Relaxed structures: GaAlAsBi

In GaAlAsBi, every As atom was replaced by N, P or Sb. Each began in the structure of GaAlAsBi, and the atoms and the lattice relaxed within its symmetry.

GaAlPBi (Pmm2), held on the lattice of GaAlAsBi, relaxed in PBE (VASP):
{"group": "Pmm2", "cell": {"a": 4.293, "b": 4.307, "c": 6.109}, "sites": [["Al", "1a", 0, 0, 0.9652], ["Bi", "1b", 0, 0.5, 0.2486], ["Ga", "1d", 0.5, 0.5, 0.5327], ["P", "1c", 0.5, 0, 0.7534]]}
